Relaxed structures: Ag2O3

In Ag2O3, one Ag atom in 12 was replaced by Sc, Hf or Ir. All runs used one cell of 30 atoms, in which the atoms and the lattice relaxed.

Sc substituting for Ag in Ag2O3 (Fdd2), 1 in 12, relaxed in r2SCAN:
30
Lattice="5.2951 0.0409 5.5773 5.2079 0.0464 -5.4963 -5.1981 6.4026 -0.0436" pbc="T T T"
O 2.648 3.281 -3.082
O 5.268 0.064 -2.087
Ag 4.007 2.674 -1.819
Ag 1.253 3.852 -1.82
O 2.802 1.083 -1.348
O 2.473 5.395 -1.308
Ag -1.352 5.822 -0.952
Ag 6.638 0.657 -0.818
O -0.16 4.283 -0.413
O 5.389 2.241 -0.316
Ag -1.214 2.6 -0.002
Ag 6.528 3.909 0.051
O -2.758 5.348 0.446
O 8.057 1.123 0.568
O 2.701 3.213 0.663
Ag 1.37 0.588 0.96
Ag 3.919 5.857 0.956
O 0.199 2.172 1.43
O 5.115 4.319 1.437
Sc 4.279 2.347 1.548
O 5.183 0.272 1.586
Ag 1.301 3.805 1.872
O 2.781 1.071 2.332
O 2.475 5.391 2.351
Ag -1.363 5.855 2.776
Ag 6.663 0.677 2.859
O 5.502 2.273 3.28
O -0.133 4.294 3.254
O 2.693 3.201 4.307
O 5.29 0.066 5.263

Sc substituting for Ag in Ag2O3 (Fdd2), 1 in 12, relaxed in PBEsol:
30
Lattice="5.2647 0.0401 5.5804 5.1826 0.0432 -5.5038 -5.1727 6.3661 -0.04" pbc="T T T"
O 2.636 3.264 -3.086
O 5.24 0.061 -2.092
Ag 3.988 2.654 -1.822
Ag 1.245 3.832 -1.826
O 2.778 1.077 -1.345
O 2.467 5.358 -1.306
Ag -1.348 5.787 -0.95
Ag 6.606 0.652 -0.825
O -0.154 4.256 -0.413
O 5.358 2.224 -0.323
Ag -1.205 2.582 -0.002
Ag 6.492 3.882 0.049
O -2.739 5.315 0.453
O 8.005 1.114 0.571
O 2.683 3.194 0.668
Ag 1.364 0.586 0.96
Ag 3.894 5.821 0.956
O 0.189 2.159 1.438
O 5.086 4.29 1.432
Sc 4.258 2.326 1.54
O 5.154 0.269 1.581
Ag 1.289 3.785 1.876
O 2.76 1.067 2.332
O 2.467 5.357 2.359
Ag -1.358 5.82 2.779
Ag 6.628 0.675 2.854
O 5.463 2.26 3.276
O -0.124 4.271 3.263
O 2.672 3.175 4.313
O 5.256 0.073 5.266

Sc substituting for Ag in Ag2O3 (Fdd2), 1 in 12, relaxed in HSE06:
30
Lattice="5.2676 0.0453 5.73 5.1857 0.045 -5.6514 -5.1711 6.33 -0.0392" pbc="T T T"
O 2.646 3.242 -3.086
O 5.239 0.077 -2.073
Ag 4 2.649 -1.85
Ag 1.247 3.802 -1.861
O 2.799 1.064 -1.428
O 2.448 5.355 -1.392
Ag -1.352 5.761 -0.972
Ag 6.605 0.648 -0.828
O -0.175 4.223 -0.474
O 5.363 2.216 -0.318
Ag -1.205 2.573 0.003
Ag 6.492 3.864 0.059
O -2.757 5.294 0.415
O 8.027 1.109 0.543
O 2.682 3.186 0.738
Ag 1.369 0.58 0.983
Ag 3.899 5.799 0.984
O 0.211 2.152 1.427
O 5.1 4.282 1.439
Sc 4.272 2.329 1.589
O 5.166 0.265 1.692
Ag 1.289 3.76 1.925
O 2.776 1.046 2.355
O 2.458 5.339 2.374
Ag 6.644 0.67 2.931
Ag -1.363 5.795 2.854
O 5.496 2.252 3.337
O -0.147 4.24 3.315
O 2.677 3.168 4.497
O 5.259 0.073 5.47

Hf substituting for Ag in Ag2O3 (Fdd2), 1 in 12, relaxed in r2SCAN:
30
Lattice="5.3247 0.048 5.5562 5.2314 0.029 -5.4699 -5.231 6.4602 -0.0325" pbc="T T T"
O 2.627 3.311 -3.077
O 5.314 0.06 -2.078
Ag 4.01 2.669 -1.835
Ag 1.246 3.897 -1.799
O 2.824 1.068 -1.344
O 2.487 5.424 -1.276
Ag -1.353 5.865 -0.934
Ag 6.69 0.646 -0.804
O -0.165 4.318 -0.385
O 5.415 2.252 -0.294
Ag -1.223 2.627 0.02
Ag 6.566 3.954 0.054
O -2.784 5.414 0.451
O 8.112 1.118 0.586
O 2.737 3.197 0.694
Ag 1.371 0.603 0.96
Ag 3.928 5.905 0.986
O 0.204 2.198 1.432
O 5.185 0.303 1.547
Hf 4.329 2.349 1.521
O 5.109 4.323 1.457
Ag 1.304 3.843 1.882
O 2.828 1.093 2.324
O 2.47 5.443 2.357
Ag -1.371 5.895 2.769
Ag 6.692 0.686 2.857
O -0.151 4.323 3.231
O 5.49 2.322 3.254
O 2.713 3.244 4.296
O 5.318 0.059 5.25

Hf substituting for Ag in Ag2O3 (Fdd2), 1 in 12, relaxed in PBEsol:
30
Lattice="5.2891 0.0475 5.5611 5.2051 0.0255 -5.4832 -5.2026 6.4225 -0.0265" pbc="T T T"
O 2.615 3.295 -3.084
O 5.28 0.057 -2.086
Ag 3.989 2.646 -1.84
Ag 1.237 3.875 -1.807
O 2.796 1.062 -1.343
O 2.48 5.387 -1.276
Ag -1.349 5.829 -0.931
Ag 6.654 0.641 -0.815
O -0.158 4.29 -0.386
O 5.383 2.233 -0.309
Ag -1.214 2.609 0.021
Ag 6.525 3.927 0.052
O -2.762 5.381 0.462
O 8.055 1.111 0.586
O 2.709 3.177 0.695
Ag 1.365 0.602 0.959
Ag 3.901 5.87 0.987
O 0.192 2.185 1.444
O 5.157 0.292 1.541
Hf 4.304 2.33 1.509
O 5.079 4.299 1.453
Ag 1.291 3.823 1.888
O 2.803 1.086 2.325
O 2.462 5.41 2.369
Ag 6.651 0.685 2.849
Ag -1.365 5.857 2.777
O 5.451 2.307 3.249
O -0.143 4.296 3.246
O 2.688 3.218 4.305
O 5.28 0.064 5.255

Hf substituting for Ag in Ag2O3 (Fdd2), 1 in 12, relaxed in HSE06:
30
Lattice="5.3126 0.0471 5.7149 5.2125 0.0347 -5.6197 -5.2122 6.3902 -0.0405" pbc="T T T"
O 2.629 3.285 -3.08
O 5.295 0.084 -2.049
Ag 4.012 2.649 -1.862
Ag 1.238 3.853 -1.845
O 2.825 1.047 -1.436
O 2.464 5.389 -1.362
Ag -1.359 5.806 -0.96
Ag 6.669 0.638 -0.803
O -0.182 4.258 -0.452
O 5.406 2.23 -0.271
Ag -1.215 2.599 0.023
Ag 6.543 3.909 0.076
O -2.795 5.36 0.413
O 8.099 1.101 0.569
O 2.731 3.17 0.766
Ag 1.37 0.593 0.984
Ag 3.914 5.849 1.011
O 0.22 2.182 1.426
O 5.105 4.292 1.463
Hf 4.335 2.327 1.567
O 5.176 0.288 1.654
Ag 1.297 3.799 1.926
O 2.824 1.061 2.346
O 2.459 5.389 2.372
Ag -1.372 5.833 2.832
Ag 6.687 0.676 2.931
O 5.502 2.304 3.306
O -0.155 4.273 3.271
O 2.701 3.209 4.495
O 5.301 0.066 5.469

Ir substituting for Ag in Ag2O3 (Fdd2), 1 in 12, relaxed in r2SCAN:
30
Lattice="5.5683 0.0294 5.4224 5.1905 0.0211 -5.0658 -5.348 6.5594 -0.1737" pbc="T T T"
O 2.712 3.331 -2.885
O 5.348 0.095 -1.879
Ag 1.231 3.959 -1.757
O 5.029 4.383 -1.816
Ag 3.979 2.688 -1.514
O 2.803 1.083 -1.174
O 2.38 5.573 -1.21
Ag -1.442 5.99 -0.91
Ag 6.668 0.661 -0.532
O -0.256 4.396 -0.42
Ag -1.252 2.661 -0.098
O 5.352 2.261 0.017
Ag 6.667 3.98 0.126
O -2.881 5.504 0.381
O 8.274 1.123 0.702
O 2.806 3.305 0.756
Ag 1.434 0.65 0.949
Ag 3.946 5.983 1.056
O 0.238 2.263 1.36
O 0.263 6.452 1.453
O 5.051 4.341 1.71
Ag 1.264 3.941 1.823
O 3.27 1.063 1.966
Ir 4.167 2.733 1.992
O 2.52 5.48 2.413
Ag -1.264 5.928 2.567
Ag 6.902 0.628 2.899
O 5.745 2.275 3.178
O 3.284 3.17 3.565
O 0.237 6.571 4.988

Ir substituting for Ag in Ag2O3 (Fdd2), 1 in 12, relaxed in PBEsol:
30
Lattice="5.5513 0.0241 5.4205 5.1526 0.0264 -5.0414 -5.3203 6.5245 -0.1915" pbc="T T T"
O 2.701 3.311 -2.883
O 5.326 0.102 -1.866
Ag 1.22 3.942 -1.758
O 5.004 4.363 -1.803
Ag 3.957 2.671 -1.505
O 2.778 1.075 -1.157
O 2.374 5.535 -1.194
Ag -1.437 5.951 -0.927
Ag 6.637 0.658 -0.508
O -0.252 4.376 -0.418
Ag -1.255 2.647 -0.097
O 5.332 2.269 0.028
Ag 6.633 3.965 0.127
O -2.868 5.46 0.365
O 8.221 1.119 0.733
O 2.802 3.274 0.75
Ag 1.424 0.643 0.955
Ag 3.928 5.949 1.052
O 0.234 2.247 1.362
O 0.264 6.423 1.434
O 5.042 4.323 1.701
Ag 1.261 3.919 1.811
O 3.244 1.048 1.976
Ir 4.153 2.713 1.986
O 2.513 5.445 2.406
Ag -1.257 5.888 2.548
Ag 6.87 0.625 2.906
O 5.711 2.261 3.184
O 3.278 3.172 3.565
O 0.248 6.537 4.96

Ir substituting for Ag in Ag2O3 (Fdd2), 1 in 12, relaxed in HSE06 (doubtful: it relaxed to a cell whose proportions differ from the given one's by over 8%):
30
Lattice="5.2994 0.0617 5.658 5.3661 -0.083 -5.7229 -5.3479 6.4408 0.1236" pbc="T T T"
O 2.629 3.18 -3.037
O -0.028 6.373 -2.094
Ag 4.068 2.56 -1.876
Ag 1.275 3.805 -1.813
O 2.469 5.381 -1.452
O 2.872 1.027 -1.43
Ag 6.737 0.55 -1.049
Ag -1.4 5.872 -0.811
O 5.565 2.081 -0.599
O -0.166 4.278 -0.405
Ag -1.168 2.6 -0.067
O 5.303 6.239 -0.082
Ag 6.624 3.818 -0.017
O 8.242 1.049 0.284
O -2.808 5.492 0.554
Ag 1.406 0.634 0.906
O 2.582 3.279 0.975
Ag 3.802 5.825 1.084
O 0.127 2.173 1.447
O 4.844 4.162 1.756
O 0.023 6.445 1.75
Ag 1.073 3.891 1.983
O 3.068 1.088 2.085
Ir 3.871 2.747 2.319
O 2.336 5.46 2.449
Ag 6.716 0.648 2.85
Ag -1.419 5.854 2.902
O 5.507 2.195 3.424
O -0.294 4.304 3.42
O 3.11 3.166 3.883
